Ti6Mn3TlCd2 (Cmmm)

This crystal was modelled from Ti2MnIn (P4/mmm) by replacing 33.3% of the In by Tl in an ordered pattern, then replacing In by Cd.

Structure relaxed by r2SCAN in a DFT program. Relaxed separately: the hybrid HSE06, PBEsol and the hybrid HISS+SOC.

Computing times, on virtual CPUs of a shared AMD EPYC server
Method | k-points | One run
r2SCAN | 7×7×5 | 94 s on 1 CPU
PBEsol | 7×7×5 | 72 s on 1 CPU
r2SCAN (second run) | 7×7×5 | 69 s on 1 CPU
HSE06 | 7×7×5 | 57 s on 8 CPUs
HISS+SOC | 7×7×5 | 6.2 min on 16 CPUs
One run is the wall time to compute the 12-atom cell from scratch, at fixed geometry with those k-points, plus any analysis of its bands, orbitals and charges, which differs between methods.

The properties listed below are for a state with no moment on Mn. The formation energy's elemental references include antiferromagnetic fcc Mn. HSE06 tends to make a metal's bands too wide and its moments too large, so a GGA is often nearer to measurement. HISS+SOC tends to make a metal's bands too wide and its moments too large, so a GGA is often nearer to measurement. HISS is a doubly range-separated hybrid on PBE, with exact exchange only at middle range. The density of states is a broadened average over interpolated bands, and can be 20% or more from the value at the Fermi level itself.

The crystal is orthorhombic (Cmmm). Its primitive cell in fractional coordinates:
a, b, c = 4.305, 6.815, 6.866 Å; α, β, γ = 90°, 90°, 108.41°
Ti 0 0 0.2024
Ti 0.3325 0.6651 0.2029
Ti 0.6675 0.3349 0.2029
Ti 0 0 0.7976
Ti 0.3325 0.6651 0.7971
Ti 0.6675 0.3349 0.7971
Mn 0.5 0 0
Mn 0.8337 0.6674 0
Mn 0.1663 0.3326 0
Tl 0.5 0 0.5
Cd 0.8296 0.6591 0.5
Cd 0.1704 0.3409 0.5

At 0 K, r2SCAN finds no imaginary vibration at the zone centre.

Property | r2SCAN | HSE06 | PBEsol | HISS+SOC
Formation energy (eV/atom) | −0.091 | 0.196 | −0.193 | n/a
Volume per atom (Å³) | 15.92 | 15.84 | 15.56 | 15.71
Bulk modulus (GPa) | n/a | n/a | 136 | n/a
Density of states within 0.4 eV of E_F (states/eV per atom) | 0.65 | 0.50 | 0.73 | 0.48
Shear modulus (GPa) | n/a | n/a | 55 | n/a
Debye temperature from elasticity (K) | n/a | n/a | 353 | n/a
Highest phonon at Γ (cm⁻¹) | 310 | 317 | 308 | n/a

It has no band gap in r2SCAN, and the states at the Fermi level are mainly Ti d. It has none in HSE06 or HISS+SOC either. The machine-learned potential PET-OMat-S disagrees on the shear modulus, giving 37 GPa.